Relaxed structures from a DFT study of interstitial F in Al2O3 (R-3c)

They can include metastable forms and reference structures, such as a clean host or a free molecule. Learned potentials proposed many of the starting structures, and made any amorphous part.

A periodic cell (Al76FO114, charge +3), relaxed in r2SCAN:
191
Lattice="7.1392 9.6176 4.3319 11.8987 -1.3739 -4.3319 -4.7595 10.9915 -4.3319" pbc="T T T"
O 5.439 9.71 -7.624
O 8.121 11.049 -7.608
O 7.874 8.179 -7.53
Al 7.121 9.726 -7.077
Al 7.179 6.794 -6.334
Al 4.617 10.985 -6.313
Al 9.659 11.102 -6.327
O 6.375 10.893 -5.624
O 6.144 8.284 -5.46
F 9.007 9.668 -5.474
O 8.785 4.253 -5.424
O 6.224 5.525 -5.412
O 10.962 5.507 -5.411
O 4.012 6.764 -5.398
O 8.765 6.81 -5.404
O 1.639 8.356 -5.414
O 11.191 8.357 -5.402
O 3.818 9.617 -5.393
O 1.642 10.886 -5.42
O 11.226 10.912 -5.421
O 4.02 12.462 -5.418
O 8.801 12.451 -5.417
O 6.231 13.687 -5.417
O 10.981 13.743 -5.418
O 8.788 14.992 -5.414
O 6.911 9.376 -5.128
Al 7.139 4.123 -4.57
Al 11.897 4.135 -4.572
Al -0.01 8.241 -4.574
Al 2.369 12.374 -4.567
Al 11.925 12.387 -4.565
Al 9.509 16.483 -4.576
Al 4.598 8.231 -4.452
Al 9.573 8.215 -4.516
Al 7.181 12.346 -4.533
Al 11.903 1.422 -4.119
Al 4.751 5.494 -4.085
Al 9.522 5.475 -4.091
Al -2.35 9.635 -4.091
Al 2.324 9.643 -4.093
Al 11.914 9.629 -4.09
Al 4.771 13.724 -4.092
Al 9.538 13.753 -4.097
Al 11.866 17.83 -4.114
O 8.027 -0.016 -3.264
O 12.632 2.866 -3.251
O 7.877 5.366 -3.252
O -1.615 11.145 -3.281
O 5.7 12.326 -3.268
O 0.925 12.382 -3.252
O 10.459 12.385 -3.253
O -1.627 13.678 -3.272
O 5.498 15.208 -3.252
O 15.032 15.237 -3.267
O 8.06 16.485 -3.25
O 12.838 16.484 -3.257
O 10.25 1.236 -3.241
O 7.87 2.849 -3.25
O 5.692 4.135 -3.249
O 10.441 4.107 -3.247
O 3.102 5.398 -3.246
O 12.625 5.378 -3.246
O 0.711 6.984 -3.245
O 5.46 6.991 -3.226
O 10.248 6.964 -3.236
O 8.059 8.205 -3.228
O 12.812 8.245 -3.239
O -1.466 8.257 -3.243
O 3.238 8.26 -3.21
O 0.71 9.511 -3.248
O 5.404 9.505 -3.174
O 10.253 9.494 -3.237
O 3.078 11.107 -3.247
O 7.904 11.101 -3.247
O 12.624 11.114 -3.237
O 3.124 13.618 -3.243
O 7.882 13.619 -3.246
O 12.646 13.641 -3.244
O 10.253 15.232 -3.249
O 10.239 17.747 -3.248
Al 7.118 9.613 -2.622
Al 9.517 2.742 -2.405
Al 4.767 2.762 -2.411
Al 14.282 2.789 -2.414
Al 7.128 6.796 -2.417
Al -2.35 6.863 -2.414
Al 2.34 6.857 -2.391
Al 11.916 6.854 -2.401
Al 0.021 10.996 -2.406
Al 4.686 11.026 -2.406
Al 9.586 11.02 -2.424
Al 14.268 10.999 -2.399
Al 2.392 15.105 -2.406
Al 7.14 15.124 -2.41
Al 11.894 15.117 -2.406
Al 9.473 19.211 -2.413
Al 4.756 0.011 -1.932
Al 2.388 4.137 -1.927
Al 7.151 4.106 -1.921
Al 11.894 4.109 -1.923
Al 4.683 8.248 -1.869
Al 9.555 8.185 -1.9
Al 14.261 8.247 -1.917
Al 0 8.254 -1.921
Al 2.367 12.377 -1.92
Al 7.171 12.421 -1.915
Al 11.911 12.379 -1.92
Al 16.651 12.372 -1.927
Al 0.007 16.484 -1.931
Al 4.764 16.485 -1.917
Al 9.509 16.483 -1.929
O 6.443 8.254 -1.18
O 8.663 9.69 -1.195
O 6.322 10.893 -1.204
O 4.041 1.504 -1.105
O 1.46 2.76 -1.099
O 6.224 2.757 -1.083
O -0.735 4.013 -1.086
O 4.041 4.027 -1.09
O 8.801 3.994 -1.082
O 1.644 5.61 -1.08
O 6.416 5.633 -1.085
O 11.169 5.595 -1.081
O 15.932 5.604 -1.088
O 3.827 6.872 -1.066
O 8.588 6.856 -1.064
O 13.351 6.866 -1.079
O 1.641 8.13 -1.072
O 11.168 8.124 -1.071
O 15.921 8.126 -1.097
O 13.54 9.736 -1.077
O 1.468 10.996 -1.078
O 10.952 10.981 -1.085
O 15.735 10.998 -1.084
O 4.058 12.24 -1.083
O 8.805 12.248 -1.074
O 13.548 12.262 -1.079
O 6.41 13.846 -1.083
O 1.669 13.859 -1.077
O 11.179 13.859 -1.08
O 3.846 15.113 -1.077
O 8.591 15.111 -1.088
O 1.654 16.373 -1.094
O 6.408 16.373 -1.08
O 4.028 17.987 -1.074
O 6.213 19.243 -1.091
O 4.018 9.748 -1.036
Al 2.414 1.399 -0.288
Al 16.633 9.617 -0.284
Al 2.372 17.843 -0.287
Al 4.759 5.503 -0.239
Al 9.531 5.472 -0.23
Al 2.351 9.614 -0.222
Al 11.895 9.614 -0.239
Al 4.766 13.742 -0.239
Al 9.524 13.759 -0.238
Al 7.143 9.622 -0.067
Al 4.784 2.773 0.229
Al 11.892 6.861 0.246
Al 14.257 10.997 0.238
Al 2.395 15.107 0.237
Al 7.142 15.117 0.24
Al 7.175 6.835 0.261
Al 2.373 6.876 0.251
Al 4.699 10.986 0.277
Al 9.539 11.042 0.258
O 5.505 4.252 1.077
O 3.314 5.515 1.086
O 8.076 5.481 1.094
O 5.508 6.791 1.057
O 10.242 6.75 1.088
O 7.862 8.349 1.099
O 3.101 8.36 1.086
O 12.602 8.356 1.084
O 5.68 9.636 1.098
O 10.405 9.622 1.058
O 3.084 10.887 1.104
O 7.883 10.881 1.093
O 12.611 10.884 1.076
O 5.503 12.449 1.06
O 10.259 12.501 1.084
O 3.312 13.734 1.084
O 8.063 13.743 1.075
O 5.495 14.99 1.085
Al 4.742 8.242 1.921
Al 9.53 8.238 1.931
Al 7.145 12.383 1.917
Al 7.141 9.62 2.461
O 6.22 8.248 3.26
O 8.785 9.515 3.268
O 6.417 11.103 3.269

A periodic cell (Al76FO114, atomic moments summing to 0.9 μB), relaxed in r2SCAN:
191
Lattice="7.1392 9.6176 4.3319 11.8987 -1.3739 -4.3319 -4.7595 10.9915 -4.3319" pbc="T T T"
O 7.788 8.145 -7.647
O 5.461 9.734 -7.59
O 8.061 11.004 -7.629
Al 7.086 9.662 -6.768
Al 7.151 6.86 -6.251
Al 4.714 11.004 -6.263
Al 9.549 11.09 -6.327
F 9.291 8.64 -6.038
O 8.79 4.159 -5.402
O 6.214 5.485 -5.417
O 10.993 5.463 -5.412
O 4.035 6.756 -5.418
O 1.647 8.35 -5.412
O 6.446 8.381 -5.415
O 3.831 9.608 -5.417
O 8.351 10.087 -5.352
O 1.647 10.877 -5.412
O 6.312 10.935 -5.391
O 11.156 10.854 -5.43
O 4.01 12.485 -5.411
O 8.782 12.536 -5.431
O 6.209 13.744 -5.406
O 10.98 13.742 -5.417
O 8.792 15.02 -5.417
O 8.763 6.584 -5.333
O 11.36 8.267 -5.307
Al 7.129 4.101 -4.574
Al 11.918 4.109 -4.573
Al -0.006 8.248 -4.566
Al 4.764 8.239 -4.581
Al 2.371 12.364 -4.565
Al 7.126 12.38 -4.567
Al 11.893 12.354 -4.58
Al 9.521 16.487 -4.566
Al 9.66 8.037 -4.482
Al 11.893 1.38 -4.109
Al 9.506 5.399 -4.076
Al 4.766 5.491 -4.098
Al -2.389 9.635 -4.06
Al 2.384 9.613 -4.092
Al 11.928 9.594 -4.087
Al 4.754 13.744 -4.082
Al 9.516 13.742 -4.096
Al 11.893 17.852 -4.096
Al 7.102 9.619 -4.038
O 10.238 1.261 -3.259
O 12.63 2.862 -3.257
O 5.676 4.114 -3.254
O 3.117 5.381 -3.257
O 5.503 6.981 -3.261
O 3.312 8.237 -3.255
O 8.091 8.23 -3.286
O 10.246 9.466 -3.277
O 3.112 11.102 -3.25
O 12.624 11.094 -3.256
O -1.585 11.18 -3.344
O 10.432 12.349 -3.264
O 12.622 13.617 -3.253
O -1.649 13.675 -3.267
O 8.047 -0.005 -3.246
O 7.86 2.842 -3.241
O 10.451 4.088 -3.235
O 7.862 5.348 -3.226
O 12.639 5.377 -3.247
O 10.266 6.896 -3.2
O 0.74 6.975 -3.246
O -1.458 8.243 -3.229
O 12.851 8.235 -3.216
O 0.739 9.499 -3.25
O 5.476 9.503 -3.235
O 7.838 11.116 -3.212
O 0.927 12.37 -3.248
O 5.672 12.381 -3.231
O 3.109 13.631 -3.241
O 7.866 13.634 -3.247
O 5.486 15.227 -3.238
O 10.245 15.219 -3.248
O 15.011 15.222 -3.242
O 8.061 16.485 -3.239
O 12.808 16.479 -3.246
O 10.245 17.745 -3.248
Al 4.761 2.744 -2.414
Al 9.512 2.732 -2.396
Al 14.277 2.788 -2.411
Al -2.377 6.845 -2.384
Al 2.4 6.861 -2.41
Al 7.149 6.857 -2.414
Al 11.928 6.851 -2.384
Al 0.017 10.983 -2.405
Al 4.753 11 -2.398
Al 9.514 10.975 -2.42
Al 14.276 10.985 -2.409
Al 2.38 15.115 -2.403
Al 7.137 15.114 -2.401
Al 11.898 15.105 -2.411
Al 9.509 19.225 -2.404
Al 4.758 -0.002 -1.925
Al 2.389 4.122 -1.936
Al 7.138 4.115 -1.921
Al 11.897 4.115 -1.92
Al 0.041 8.209 -1.919
Al 4.763 8.241 -1.925
Al 9.524 8.236 -1.899
Al 14.284 8.24 -1.921
Al 16.662 12.337 -1.928
Al 2.386 12.373 -1.924
Al 7.136 12.372 -1.914
Al 11.894 12.358 -1.934
Al 0.006 16.488 -1.926
Al 4.758 16.49 -1.915
Al 9.518 16.484 -1.922
O 4.039 1.502 -1.11
O 1.463 2.75 -1.106
O 6.219 2.748 -1.081
O -0.72 4.001 -1.089
O 4.038 4.016 -1.09
O 8.789 4.008 -1.074
O 1.667 5.601 -1.086
O 6.415 5.608 -1.083
O 11.181 5.596 -1.065
O 15.929 5.603 -1.082
O 3.857 6.862 -1.089
O 8.599 6.866 -1.081
O 13.361 6.866 -1.071
O 1.693 8.111 -1.085
O 6.421 8.132 -1.096
O 11.173 8.123 -1.077
O 15.927 8.128 -1.083
O 4.037 9.727 -1.081
O 8.789 9.722 -1.091
O 13.549 9.724 -1.08
O 1.488 11.005 -1.079
O 6.215 10.992 -1.077
O 10.972 10.978 -1.099
O 15.73 10.974 -1.088
O 8.793 12.249 -1.084
O 13.541 12.241 -1.088
O 4.034 12.256 -1.08
O 11.166 13.845 -1.093
O 1.647 13.853 -1.082
O 6.41 13.854 -1.076
O 3.835 15.114 -1.077
O 8.597 15.112 -1.082
O 1.653 16.377 -1.081
O 6.409 16.376 -1.073
O 4.031 17.973 -1.077
O 6.215 19.233 -1.082
Al 2.388 1.378 -0.286
Al 4.769 5.494 -0.243
Al 9.523 5.49 -0.233
Al 2.391 9.612 -0.239
Al 7.138 9.615 -0.241
Al 11.899 9.614 -0.241
Al 16.654 9.614 -0.247
Al 4.758 13.741 -0.237
Al 9.52 13.735 -0.246
Al 2.373 17.867 -0.246
Al 4.766 2.753 0.232
Al 2.392 6.871 0.236
Al 7.143 6.867 0.239
Al 4.762 10.989 0.243
Al 9.523 10.989 0.234
Al 14.273 10.984 0.239
Al 2.377 15.113 0.246
Al 7.14 15.112 0.244
Al 11.898 6.862 0.254
O 5.493 4.237 1.081
O 3.313 5.507 1.08
O 8.062 5.497 1.087
O 5.496 6.758 1.08
O 10.245 6.757 1.087
O 3.121 8.349 1.083
O 7.87 8.352 1.078
O 12.624 8.35 1.085
O 5.684 9.613 1.077
O 10.439 9.613 1.078
O 3.117 10.877 1.086
O 7.87 10.876 1.073
O 12.624 10.874 1.076
O 5.491 12.472 1.083
O 10.251 12.475 1.071
O 3.299 13.731 1.078
O 8.066 13.739 1.077
O 5.488 14.995 1.085
Al 4.764 8.24 1.923
Al 9.518 8.241 1.936
Al 7.147 12.362 1.916
Al 7.136 9.613 2.401
O 6.204 8.241 3.233
O 8.788 9.504 3.234
O 6.407 11.098 3.239

A periodic cell (Al76FO114, charge +2, atomic moments summing to 0.9 μB), relaxed in r2SCAN:
191
Lattice="7.1392 9.6176 4.3319 11.8987 -1.3739 -4.3319 -4.7595 10.9915 -4.3319" pbc="T T T"
O 7.904 8.121 -7.553
O 5.402 9.738 -7.622
O 8.093 11.044 -7.621
Al 7.109 9.642 -7.325
Al 4.569 11.043 -6.354
Al 7.168 6.815 -6.253
Al 9.615 11.05 -6.31
O 6.929 10.101 -5.559
O 8.79 4.233 -5.416
O 6.217 5.479 -5.413
O 10.986 5.492 -5.418
O 4.017 6.745 -5.411
O 8.817 6.759 -5.405
O 1.655 8.35 -5.42
O 11.234 8.328 -5.407
F 8.997 9.521 -5.424
O 3.843 9.616 -5.436
O 1.652 10.878 -5.421
O 11.201 10.883 -5.42
O 6.131 11.23 -5.415
O 8.776 12.433 -5.418
O 3.988 12.506 -5.432
O 10.972 13.728 -5.418
O 6.21 13.762 -5.401
O 8.787 14.979 -5.412
O 6.402 8.122 -5.163
Al 7.139 4.109 -4.568
Al 11.91 4.132 -4.58
Al 0.011 8.235 -4.578
Al 2.36 12.373 -4.564
Al 11.915 12.368 -4.57
Al 9.505 16.474 -4.577
Al 9.665 8.127 -4.502
Al 4.666 8.22 -4.539
Al 7.169 12.479 -4.49
Al 11.878 1.431 -4.13
Al 4.756 5.475 -4.089
Al 9.52 5.455 -4.089
Al -2.324 9.609 -4.11
Al 2.366 9.634 -4.094
Al 11.931 9.622 -4.086
Al 9.554 13.74 -4.088
Al 4.743 13.753 -4.083
Al 11.85 17.826 -4.122
Al 7.115 9.481 -3.825
O 8 -0.011 -3.286
O 10.203 1.271 -3.302
O 7.86 2.855 -3.256
O 10.448 4.11 -3.252
O 3.111 5.383 -3.252
O 0.737 6.978 -3.252
O 0.733 9.503 -3.258
O -1.638 11.12 -3.262
O 3.111 11.11 -3.257
O 7.857 11.056 -3.29
O 12.633 11.109 -3.252
O 0.922 12.367 -3.252
O 10.442 12.351 -3.256
O -1.641 13.648 -3.262
O 12.629 13.633 -3.25
O 10.258 15.225 -3.254
O 8.06 16.477 -3.251
O 10.234 17.74 -3.255
O 12.625 2.859 -3.25
O 5.682 4.118 -3.247
O 7.871 5.372 -3.248
O 12.637 5.375 -3.247
O 10.278 6.931 -3.228
O 5.481 6.964 -3.217
O -1.445 8.244 -3.246
O 3.29 8.249 -3.247
O 8.133 8.19 -3.217
O 12.829 8.236 -3.246
O 5.449 9.518 -3.231
O 10.279 9.475 -3.235
O 5.687 12.402 -3.208
O 3.103 13.63 -3.245
O 7.897 13.626 -3.229
O 5.489 15.224 -3.242
O 15.016 15.231 -3.245
O 12.836 16.513 -3.229
Al 4.755 2.749 -2.413
Al 9.51 2.765 -2.412
Al 14.275 2.768 -2.414
Al 7.147 6.82 -2.373
Al -2.355 6.863 -2.407
Al 2.382 6.859 -2.405
Al 11.926 6.855 -2.394
Al 0.025 10.98 -2.406
Al 4.74 11.019 -2.388
Al 9.533 10.976 -2.41
Al 14.278 10.992 -2.418
Al 2.382 15.113 -2.402
Al 7.136 15.119 -2.395
Al 11.9 15.113 -2.404
Al 9.475 19.203 -2.418
Al 4.76 0.003 -1.936
Al 2.385 4.128 -1.937
Al 7.135 4.107 -1.921
Al 11.895 4.127 -1.929
Al 0.028 8.227 -1.934
Al 4.748 8.241 -1.891
Al 9.544 8.225 -1.877
Al 14.268 8.243 -1.935
Al 2.379 12.374 -1.921
Al 7.128 12.373 -1.88
Al 11.897 12.363 -1.925
Al 16.655 12.37 -1.936
Al 0 16.48 -1.931
Al 4.762 16.485 -1.92
Al 9.512 16.471 -1.931
O 4.037 1.489 -1.095
O 6.209 2.748 -1.082
O 1.455 2.757 -1.103
O -0.727 4.016 -1.096
O 4.031 4.011 -1.086
O 8.787 4.015 -1.083
O 1.656 5.605 -1.086
O 6.415 5.6 -1.074
O 11.176 5.602 -1.076
O 15.93 5.599 -1.084
O 3.843 6.863 -1.081
O 8.601 6.859 -1.066
O 13.361 6.861 -1.084
O 1.667 8.123 -1.088
O 6.422 8.135 -1.095
O 11.18 8.12 -1.072
O 15.92 8.123 -1.106
O 4.032 9.732 -1.077
O 8.786 9.721 -1.093
O 13.54 9.729 -1.093
O 1.475 10.993 -1.084
O 6.221 10.983 -1.085
O 10.972 10.984 -1.087
O 15.719 10.999 -1.107
O 8.787 12.24 -1.094
O 4.031 12.256 -1.078
O 13.543 12.255 -1.087
O 11.168 13.845 -1.087
O 1.656 13.856 -1.081
O 6.411 13.857 -1.071
O 3.837 15.119 -1.077
O 8.595 15.108 -1.086
O 1.645 16.373 -1.078
O 6.413 16.377 -1.08
O 4.035 17.978 -1.074
O 6.221 19.237 -1.085
Al 2.403 1.398 -0.292
Al 16.622 9.632 -0.313
Al 2.382 17.832 -0.258
Al 4.76 5.49 -0.24
Al 9.525 5.487 -0.231
Al 2.383 9.611 -0.242
Al 7.142 9.614 -0.24
Al 11.897 9.613 -0.244
Al 4.757 13.745 -0.24
Al 9.517 13.736 -0.248
Al 4.774 2.759 0.234
Al 2.384 6.868 0.238
Al 11.894 6.859 0.244
Al 4.754 10.99 0.247
Al 9.524 10.992 0.237
Al 14.246 11.004 0.22
Al 2.383 15.107 0.243
Al 7.143 15.113 0.242
Al 7.146 6.86 0.256
O 5.492 4.237 1.085
O 3.306 5.499 1.084
O 8.063 5.494 1.096
O 5.495 6.764 1.088
O 10.247 6.753 1.088
O 12.61 8.348 1.081
O 3.109 8.35 1.075
O 7.869 8.354 1.087
O 5.685 9.612 1.082
O 10.429 9.616 1.085
O 3.108 10.878 1.082
O 7.869 10.876 1.077
O 12.615 10.878 1.077
O 5.492 12.469 1.085
O 10.246 12.477 1.075
O 3.304 13.741 1.08
O 8.066 13.739 1.071
O 5.492 14.999 1.083
Al 4.749 8.243 1.909
Al 9.524 8.235 1.918
Al 7.149 12.372 1.903
Al 7.142 9.614 2.371
O 6.234 8.259 3.283
O 8.773 9.51 3.272
O 6.416 11.085 3.261

A periodic cell (Al32FO48, charge +1), relaxed in r2SCAN:
81
Lattice="-4.7595 -8.2436 0 -9.5189 0 0 -4.7595 -2.7479 -8.6638" pbc="T T T"
Al -14.248 -8.219 -8.45
Al -7.14 -4.119 -8.457
Al -9.507 -8.227 -8.377
Al -11.87 -4.112 -8.443
O -13.358 -9.595 -7.608
O -8.583 -9.615 -7.579
O -11.167 -8.355 -7.572
O -15.892 -8.304 -7.614
O -13.529 -6.736 -7.608
O -8.769 -6.737 -7.578
O -10.957 -5.466 -7.594
O -6.19 -5.476 -7.608
O -13.527 -4.2 -7.605
O -8.771 -4.217 -7.601
O -11.124 -2.601 -7.638
O -6.448 -2.607 -7.645
Al -4.827 -2.734 -6.88
Al -11.885 -6.848 -6.771
Al -7.107 -6.819 -6.76
Al -9.487 -2.736 -6.775
Al -16.565 -9.494 -6.377
Al -11.916 -9.578 -6.296
Al -14.258 -5.455 -6.273
Al -9.49 -5.486 -6.306
F -12.632 -2.702 -5.674
O -5.569 -3.918 -5.568
O -10.206 -9.681 -5.478
O -12.573 -5.61 -5.485
O -10.187 -3.991 -5.459
O -14.999 -9.709 -5.443
O -12.623 -8.12 -5.421
O -7.835 -8.118 -5.448
O -15.177 -6.83 -5.427
O -10.421 -6.839 -5.434
O -7.854 -5.602 -5.437
O -8.048 -2.709 -5.433
Al -14.276 -8.221 -4.592
Al -9.48 -8.168 -4.611
Al -11.731 -4.189 -4.623
Al -7.162 -4.121 -4.616
Al -11.906 -6.88 -4.116
Al -7.114 -6.854 -4.111
Al -9.497 -2.715 -4.104
Al -4.989 -2.556 -4.147
O -3.859 -3.881 -4.024
O -10.968 -8.249 -3.282
O -6.214 -8.241 -3.273
O -13.548 -6.966 -3.252
O -8.778 -6.965 -3.288
O -11.202 -5.372 -3.259
O -6.394 -5.362 -3.264
O -8.602 -4.118 -3.278
O -11.171 -2.876 -3.286
O -6.466 -2.845 -3.255
O -4.032 -1.256 -3.31
O -8.788 -1.243 -3.265
O -3.952 -4.139 -2.664
Al -9.509 -5.495 -2.434
Al -7.155 -1.351 -2.4
Al -2.382 -1.388 -2.437
Al -4.848 -5.626 -2.295
Al -9.515 -8.235 -1.955
Al -14.281 -8.28 -1.945
Al -7.148 -4.113 -1.921
Al -11.856 -4.142 -1.81
O -12.621 -8.358 -1.107
O -7.873 -8.352 -1.132
O -5.496 -6.812 -1.07
O -10.244 -6.745 -1.127
O -8.058 -5.501 -1.115
O -10.209 -4.23 -1.093
O -7.865 -2.621 -1.097
O -10.43 -1.381 -1.108
O -5.668 -1.378 -1.123
O -12.811 -5.53 -0.992
O -5.564 -4.273 -0.982
O -3.071 -2.611 -1.044
Al -11.876 -6.89 -0.278
Al -7.158 -6.872 -0.271
Al -4.759 -2.751 -0.264
Al -9.5 -2.733 -0.248

A periodic cell (Al32FO48, charge +2, atomic moments summing to 0.9 μB), relaxed in r2SCAN:
81
Lattice="-4.7595 -8.2436 0 -9.5189 0 0 -4.7595 -2.7479 -8.6638" pbc="T T T"
Al -14.254 -8.231 -8.413
Al -9.492 -8.23 -8.412
Al -11.912 -4.044 -8.403
Al -7.189 -3.966 -8.099
O -13.322 -9.604 -7.581
O -8.563 -9.576 -7.573
O -15.907 -8.301 -7.579
O -11.146 -8.313 -7.575
O -13.543 -6.741 -7.562
O -8.795 -6.722 -7.552
O -6.195 -5.413 -7.559
O -13.534 -4.195 -7.558
O -8.839 -4.214 -7.558
O -11.152 -2.584 -7.565
O -6.341 -2.549 -7.556
O -11.023 -5.443 -7.524
Al -11.894 -6.851 -6.72
Al -7.12 -6.834 -6.723
Al -9.526 -2.686 -6.705
Al -4.702 -2.692 -6.706
Al -16.634 -9.56 -6.255
Al -11.86 -9.565 -6.235
Al -9.511 -5.462 -6.18
Al -14.245 -5.448 -6.211
O -14.986 -9.682 -5.399
O -10.212 -9.688 -5.393
O -12.594 -8.097 -5.412
O -7.834 -8.095 -5.388
O -15.179 -6.823 -5.415
O -10.416 -6.842 -5.398
O -12.596 -5.582 -5.416
O -7.843 -5.559 -5.412
O -10.227 -3.958 -5.397
O -5.472 -3.964 -5.412
O -12.79 -2.694 -5.411
O -8.029 -2.714 -5.424
Al -14.235 -8.194 -4.607
Al -9.494 -8.205 -4.563
Al -11.885 -4.084 -4.627
Al -7.115 -4.073 -4.554
Al -11.851 -6.843 -4.096
Al -7.105 -6.803 -4.103
Al -9.485 -2.705 -4.077
Al -4.744 -2.725 -4.092
O -6.129 -8.162 -3.251
O -13.498 -6.912 -3.266
O -11.093 -5.366 -3.279
O -3.805 -4.132 -3.313
O -10.937 -8.211 -3.235
O -8.737 -6.965 -3.238
O -6.394 -5.339 -3.249
O -8.572 -4.078 -3.239
O -11.154 -2.802 -3.23
O -6.378 -2.827 -3.232
O -4.012 -1.252 -3.22
O -8.75 -1.208 -3.244
Al -2.346 -1.226 -2.609
Al -9.449 -5.482 -2.405
Al -4.759 -5.44 -2.418
Al -7.095 -1.345 -2.401
Al -14.124 -8.092 -1.988
Al -11.817 -4.245 -2.046
Al -9.503 -8.21 -1.901
Al -7.132 -4.081 -1.926
O -3.497 -3.059 -1.164
O -12.558 -8.3 -1.079
O -7.796 -8.308 -1.092
O -10.212 -6.717 -1.073
O -5.446 -6.729 -1.089
O -12.792 -5.493 -1.105
O -8.043 -5.456 -1.08
O -10.236 -4.176 -1.081
O -5.519 -4.237 -1.053
O -7.843 -2.598 -1.067
F -10.115 -1.221 -1.05
O -2.472 -2.21 -0.966
O -5.654 -1.348 -1.05
Al -11.856 -6.825 -0.22
Al -7.092 -6.794 -0.244
Al -9.432 -2.776 -0.166
Al -4.969 -2.761 -0.109

A periodic cell (Al32FO48, charge +2, atomic moments summing to 0.9 μB), relaxed in r2SCAN:
81
Lattice="-4.7595 -8.2436 0 -9.5189 0 0 -4.7595 -2.7479 -8.6638" pbc="T T T"
Al -14.273 -8.246 -8.461
Al -11.89 -4.109 -8.467
Al -9.516 -8.214 -8.435
Al -7.139 -4.109 -8.445
O -13.358 -9.608 -7.616
O -8.575 -9.578 -7.626
O -11.161 -8.357 -7.62
O -15.925 -8.339 -7.626
O -13.52 -6.759 -7.648
O -8.788 -6.739 -7.625
O -10.974 -5.483 -7.634
O -6.2 -5.502 -7.627
O -13.561 -4.221 -7.603
O -8.791 -4.216 -7.619
O -11.185 -2.628 -7.602
O -6.411 -2.634 -7.602
Al -4.737 -2.68 -6.878
Al -11.871 -6.877 -6.801
Al -7.14 -6.859 -6.787
Al -9.518 -2.733 -6.792
Al -14.252 -5.58 -6.391
Al -16.656 -9.596 -6.295
Al -11.923 -9.602 -6.293
Al -9.505 -5.478 -6.323
F -5.66 -4.054 -5.599
O -10.248 -9.707 -5.481
O -12.636 -8.114 -5.458
O -7.876 -8.112 -5.465
O -10.46 -6.821 -5.465
O -12.633 -5.591 -5.492
O -7.87 -5.592 -5.458
O -10.217 -3.993 -5.471
O -15.026 -9.722 -5.446
O -15.192 -6.841 -5.446
O -12.909 -2.777 -5.422
O -8.068 -2.733 -5.45
Al -11.823 -4.118 -4.712
Al -14.286 -8.24 -4.608
Al -9.529 -8.141 -4.624
Al -7.264 -4.118 -4.557
Al -11.931 -6.865 -4.124
Al -7.157 -6.879 -4.142
Al -9.538 -2.713 -4.132
Al -4.792 -2.483 -4.121
O -4.289 -4.623 -3.765
O -10.983 -8.225 -3.304
O -6.22 -8.228 -3.289
O -13.556 -7.05 -3.261
O -8.817 -6.915 -3.308
O -6.475 -5.392 -3.262
O -11.267 -5.316 -3.294
O -8.633 -4.091 -3.271
O -6.407 -2.859 -3.347
O -11.211 -2.846 -3.297
O -8.793 -1.278 -3.282
O -4.009 -1.122 -3.292
O -3.89 -3.597 -2.92
Al -9.547 -5.473 -2.451
Al -7.135 -1.36 -2.453
Al -2.376 -1.325 -2.427
Al -4.857 -5.687 -2.348
Al -14.262 -8.3 -1.958
Al -9.519 -8.203 -1.957
Al -11.846 -4.094 -1.857
Al -7.156 -4.115 -1.929
O -12.846 -5.484 -1.15
O -5.671 -1.368 -1.15
O -12.622 -8.356 -1.108
O -7.871 -8.333 -1.115
O -5.491 -6.818 -1.076
O -10.265 -6.732 -1.136
O -8.064 -5.493 -1.119
O -5.495 -4.251 -1.129
O -10.222 -4.225 -1.115
O -7.857 -2.62 -1.128
O -3.08 -2.597 -1.072
O -10.44 -1.378 -1.121
Al -11.899 -6.858 -0.289
Al -7.155 -6.868 -0.27
Al -9.507 -2.733 -0.305
Al -4.759 -2.725 -0.283

A periodic cell (Al32FO48, charge +2, atomic moments summing to 0.9 μB), relaxed in r2SCAN:
81
Lattice="-4.7595 -8.2436 0 -9.5189 0 0 -4.7595 -2.7479 -8.6638" pbc="T T T"
Al -9.521 -8.205 -8.422
Al -11.883 -4.093 -8.412
Al -7.164 -4.087 -8.417
O -16.006 -8.271 -7.671
O -13.299 -9.877 -7.564
O -8.601 -9.585 -7.581
O -11.223 -8.352 -7.573
O -8.793 -6.736 -7.567
F -13.455 -6.603 -7.639
O -10.977 -5.477 -7.562
O -6.167 -5.466 -7.591
O -13.551 -4.199 -7.578
O -11.162 -2.594 -7.563
O -6.406 -2.607 -7.568
O -8.789 -4.231 -7.546
O -13.925 -8.713 -7.172
Al -11.798 -6.852 -6.663
Al -7.141 -6.817 -6.728
Al -4.737 -2.711 -6.734
Al -9.595 -2.874 -6.613
Al -11.805 -9.657 -6.159
Al -16.677 -9.609 -6.235
Al -9.491 -5.51 -6.243
Al -14.306 -5.385 -6.199
O -15.152 -6.858 -5.477
O -15.041 -9.765 -5.365
O -10.197 -9.701 -5.389
O -12.579 -8.135 -5.395
O -7.843 -8.105 -5.419
O -10.417 -6.858 -5.391
O -12.637 -5.608 -5.436
O -7.839 -5.586 -5.409
O -10.251 -4.051 -5.373
O -5.506 -3.952 -5.394
O -12.824 -2.744 -5.417
O -8.069 -2.733 -5.37
Al -14.275 -8.239 -4.583
Al -11.914 -4.107 -4.57
Al -9.484 -8.22 -4.548
Al -7.142 -4.094 -4.539
Al -7.117 -6.843 -4.098
Al -4.759 -2.713 -4.063
Al -11.899 -6.853 -4.05
Al -9.532 -2.713 -4.031
O -6.211 -8.201 -3.266
O -8.772 -6.959 -3.259
O -13.552 -6.946 -3.257
O -11.185 -5.351 -3.253
O -3.847 -4.095 -3.251
O -10.97 -8.214 -3.231
O -6.417 -5.358 -3.239
O -8.592 -4.092 -3.239
O -11.192 -2.825 -3.24
O -6.411 -2.826 -3.224
O -8.79 -1.228 -3.234
O -4.027 -1.229 -3.235
Al -9.516 -5.482 -2.54
Al -4.764 -5.458 -2.408
Al -7.136 -1.341 -2.393
Al -2.384 -1.32 -2.416
Al -14.272 -8.183 -1.959
Al -9.527 -8.22 -1.915
Al -11.939 -4.057 -1.942
Al -7.144 -4.083 -1.907
O -12.64 -8.332 -1.08
O -7.885 -8.299 -1.07
O -10.283 -6.699 -1.113
O -5.472 -6.713 -1.093
O -12.824 -5.452 -1.091
O -5.503 -4.206 -1.064
O -10.257 -4.065 -1.136
O -7.883 -2.602 -1.066
O -3.118 -2.587 -1.066
O -10.478 -1.264 -1.102
O -5.685 -1.336 -1.055
O -8.112 -5.455 -1.045
Al -11.951 -6.86 -0.258
Al -7.084 -6.834 -0.297
Al -9.549 -2.545 -0.316
Al -4.766 -2.722 -0.234
Al -9.711 -5.322 -0.058
